Computed properties of CuAsSe (Immm)

This crystal was modelled from NiAsTe (Immm; itself made from TiAsTe by substitution) by replacing Te by Se, then replacing Ni by Cu.

VASP relaxed the cell in PBE+D3(BJ), with PBE PAW potentials (Cu, As, Se), a 500 eV cutoff, Gaussian smearing of 0.1 eV.

Computing times, on virtual CPUs of a shared server
Method | k-points | One run
PBE+D3(BJ) (VASP) | 12×12×12 | 4 min on 4 CPUs
One run is the wall time to compute the 6-atom cell from scratch, at fixed geometry with those k-points, plus any analysis of its bands, orbitals and charges, which differs between methods.

A machine-learned potential finds that this structure, once disturbed, distorts and gains at least 152 meV per atom. The density of states is a broadened average over interpolated bands, and can be 20% or more from the value at the Fermi level itself.

The crystal is orthorhombic (Immm). Its primitive cell in JSON:
{"lattice_angstrom": [[-3.6967, 0.0, 0.0], [0.0, 6.9137, 0.0], [1.8483, -3.4569, -4.2876]], "species": ["Cu", "Cu", "As", "As", "Se", "Se"], "fractional": [[0.1396, 0.1396, 0.2793], [0.8604, 0.8604, 0.7207], [0.5, 0.8007, 0.0], [0.5, 0.1993, 0.0], [0.8127, 0.3127, 0.6255], [0.1873, 0.6873, 0.3745]]}

Method | Formation energy (eV/atom) | Volume per atom (Å³) | Density of states at E_F (states/eV per atom)
PBE+D3(BJ) | 0.178 | 18.26 | 0.42

It has no band gap in PBE+D3(BJ), and the states at the Fermi level are mainly As p, Cu d and Se p.

In PBE+D3(BJ) it is unstable against its elements.